Co3AgAl4 (Im-3m)

This crystal was modelled from CoAl (Pm-3m) by replacing 25% of the Co by Pt in an ordered pattern, then replacing Pt by Ag.

Structure relaxed by PBEsol in the program VASP. Relaxed separately: the machine-learned potential MACE-MPA-0, r2SCAN (VASP) and MS-B86bl (VASP).

Computing times, on virtual CPUs of a shared Intel Xeon server
Method | k-points | One run
PBEsol (VASP) | 9×9×9 | not given
r2SCAN (VASP) | 9×9×9 | not given
MS-B86bl (VASP) | 9×9×9 | not given
MACE-MPA-0 | n/a | under 1 s on 1 CPU
PBEsol+DMFT (w2dynamics) | 14×14×14 | 5.6 min on 8 CPUs
One run is the wall time to compute the 8-atom cell from scratch, at fixed geometry with those k-points, plus any analysis of its bands, orbitals and charges, which differs between methods. DMFT's k-points and times are for primitive cells, which can have fewer atoms, and one run covers its bands and all the iterations of its loop.

MS-B86bl is a meta-GGA “made simple”, meant for molecules on metals. The density of states is a broadened average over interpolated bands, and can be 20% or more from the value at the Fermi level itself. Bulk Co3AgAl4 was computed with parallel spins. At its relaxed geometry under PBEsol, the lower of two antiparallel starts ends within 15 meV per magnetic atom, so the true order is left open.

Formation energy (eV/atom): PBEsol gives −0.380, MACE-MPA-0 gives −0.359
Spin moment per atom (μB): PBEsol gives 0.14, r2SCAN gives 0.32, MS-B86bl gives 0.31
Volume per atom (Å³): PBEsol gives 12.41, MACE-MPA-0 gives 12.77
Bulk modulus (GPa): PBEsol gives 167, MACE-MPA-0 gives 163
Density of states at E_F (states/eV per atom): PBEsol gives 0.51, r2SCAN gives 0.27, MS-B86bl gives 0.29
Shear modulus (GPa): PBEsol gives 77, MACE-MPA-0 gives 82

It has no band gap in PBEsol, and the states at the Fermi level are mainly Co d. The force field EAM disagrees on the volume per atom, giving 14.22 Å³. Dynamical mean-field theory (PBEsol+DMFT in w2dynamics; U = 7.3 eV and J = 0.88 eV on Co d) describes the paramagnet at 600 K. Such results depend on U and J. The paramagnet is a Fermi liquid. It has a mass enhancement of 1.6 and no large unscreened d moment.

At 0 K, MACE-MPA-0 finds no imaginary vibration in a supercell of 64 atoms.

The crystal is cubic (Im-3m). Its primitive cell in POSCAR format:
Co3AgAl4
1.0
2.9173 2.9173 2.9173
-2.9173 2.9173 -2.9173
-2.9173 2.9173 2.9173
Al Ag Co
4 1 3
Direct
0.5 0 0
0.5 0.5 0.5
0 0 0.5
0 0.5 0
0 0 0
0 0.5 0.5
0.5 0 0.5
0.5 0.5 0